Relaxed structures: MgTaRh2

Films of MgTaRh2 with (110) faces were cut to different thicknesses. Each has the bulk's composition, and bare surfaces. The in-plane lattice was held at the bulk's, and all atoms relaxed.

MgTaRh2 (P4/mmm), relaxed in PBEsol+SOC (our DFT code):
{"group": "P4/mmm", "cell": {"a": 3.024, "c": 6.727}, "sites": [["Mg", "1a", 0, 0, 0], ["Rh", "2h", 0.5, 0.5, 0.2601], ["Ta", "1b", 0, 0, 0.5]]}

MgTaRh2 (P4/mmm), relaxed in r2SCAN-L (VASP):
{"group": "P4/mmm", "cell": {"a": 3.057, "c": 6.725}, "sites": [["Mg", "1a", 0, 0, 0], ["Rh", "2h", 0.5, 0.5, 0.2577], ["Ta", "1b", 0, 0, 0.5]]}

The (110) surface of MgTaRh2 (P4/mmm), 4.3 Å film, relaxed in PBEsol (VASP):
8
Lattice="6.7408 0 0 0 4.2687 0 0 0 15.1461" pbc="T T F"
Mg 0 2.134 6.428
Ta 3.37 2.134 6.471
Rh 1.892 0 6.617
Rh 4.848 0 6.617
Rh 1.892 2.134 8.529
Rh 4.848 2.134 8.529
Mg 0 0 8.718
Ta 3.37 0 8.675

The (110) surface of MgTaRh2 (P4/mmm), 4.3 Å film, relaxed in PBEsol+SOC (our DFT code):
8
Lattice="6.7252 0 0 0 4.2773 0 0 0 15.1461" pbc="T T F"
Mg 0 2.139 6.425
Ta 3.363 2.139 6.472
Rh 1.893 0 6.615
Rh 4.833 0 6.615
Rh 1.893 2.139 8.531
Rh 4.833 2.139 8.531
Mg 0 0 8.721
Ta 3.363 0 8.674

The (110) surface of MgTaRh2 (P4/mmm), 6.4 Å film, relaxed in PBEsol (VASP):
12
Lattice="6.7408 0 0 0 4.2687 0 0 0 17.2921" pbc="T T F"
Mg 0 2.134 6.29
Ta 3.37 2.134 6.457
Rh 1.876 0 6.586
Rh 4.865 0 6.586
Mg 0 0 8.646
Ta 3.37 0 8.646
Rh 1.82 2.134 8.646
Rh 4.921 2.134 8.646
Rh 1.876 0 10.706
Rh 4.865 0 10.706
Ta 3.37 2.134 10.835
Mg 0 2.134 11.002

The (110) surface of MgTaRh2 (P4/mmm), 6.4 Å film, relaxed in PBEsol+SOC (our DFT code):
12
Lattice="6.7252 0 0 0 4.2773 0 0 0 17.2921" pbc="T T F"
Mg 0 2.139 6.288
Ta 3.363 2.139 6.459
Rh 1.875 0 6.587
Rh 4.85 0 6.587
Mg 0 0 8.646
Ta 3.363 0 8.646
Rh 1.814 2.139 8.646
Rh 4.911 2.139 8.646
Rh 1.875 0 10.705
Rh 4.85 0 10.705
Ta 3.363 2.139 10.833
Mg 0 2.139 11.005

The (110) surface of MgTaRh2 (P4/mmm), 8.6 Å film, relaxed in PBEsol (VASP):
16
Lattice="6.7408 0 0 0 4.2687 0 0 0 19.4382" pbc="T T F"
Mg 0 2.134 6.267
Ta 3.37 2.134 6.409
Rh 1.874 0 6.576
Rh 4.866 0 6.576
Mg 0 0 8.596
Ta 3.37 0 8.61
Rh 1.824 2.134 8.618
Rh 4.917 2.134 8.618
Rh 1.824 0 10.82
Rh 4.917 0 10.82
Mg 0 2.134 10.842
Ta 3.37 2.134 10.828
Rh 1.874 2.134 12.862
Rh 4.866 2.134 12.862
Ta 3.37 0 13.03
Mg 0 0 13.171

The (110) surface of MgTaRh2 (P4/mmm), 8.6 Å film, relaxed in PBEsol+SOC (our DFT code):
16
Lattice="6.7252 0 0 0 4.2773 0 0 0 19.4382" pbc="T T F"
Mg 0 2.139 6.264
Ta 3.363 2.139 6.411
Rh 1.875 0 6.579
Rh 4.851 0 6.579
Mg 0 0 8.596
Ta 3.363 0 8.612
Rh 1.82 2.139 8.618
Rh 4.905 2.139 8.618
Rh 1.82 0 10.82
Rh 4.905 0 10.82
Mg 0 2.139 10.842
Ta 3.363 2.139 10.826
Rh 1.875 2.139 12.86
Rh 4.851 2.139 12.86
Ta 3.363 0 13.028
Mg 0 0 13.174

The (110) surface of MgTaRh2 (P4/mmm), 10.7 Å film, relaxed in PBEsol (VASP):
20
Lattice="6.7408 0 0 0 4.2687 0 0 0 21.5843" pbc="T T F"
Mg 0 2.134 6.237
Ta 3.37 2.134 6.372
Rh 1.866 0 6.564
Rh 4.874 0 6.564
Mg 0 0 8.581
Ta 3.37 0 8.573
Rh 1.832 2.134 8.615
Rh 4.909 2.134 8.615
Rh 1.819 0 10.792
Rh 4.922 0 10.792
Mg 0 2.134 10.792
Ta 3.37 2.134 10.792
Mg 0 0 13.003
Ta 3.37 0 13.011
Rh 1.832 2.134 12.969
Rh 4.909 2.134 12.969
Rh 1.866 0 15.021
Rh 4.874 0 15.021
Ta 3.37 2.134 15.212
Mg 0 2.134 15.347

The (110) surface of MgTaRh2 (P4/mmm), 10.7 Å film, relaxed in PBEsol+SOC (our DFT code):
20
Lattice="6.7252 0 0 0 4.2773 0 0 0 21.5843" pbc="T T F"
Mg 0 2.139 6.233
Ta 3.363 2.139 6.374
Rh 1.867 0 6.565
Rh 4.858 0 6.565
Mg 0 0 8.581
Ta 3.363 0 8.576
Rh 1.828 2.139 8.616
Rh 4.897 2.139 8.616
Rh 1.817 0 10.792
Rh 4.909 0 10.792
Mg 0 2.139 10.792
Ta 3.363 2.139 10.792
Mg 0 0 13.004
Ta 3.363 0 13.008
Rh 1.828 2.139 12.968
Rh 4.897 2.139 12.968
Rh 1.867 0 15.019
Rh 4.858 0 15.019
Ta 3.363 2.139 15.21
Mg 0 2.139 15.351
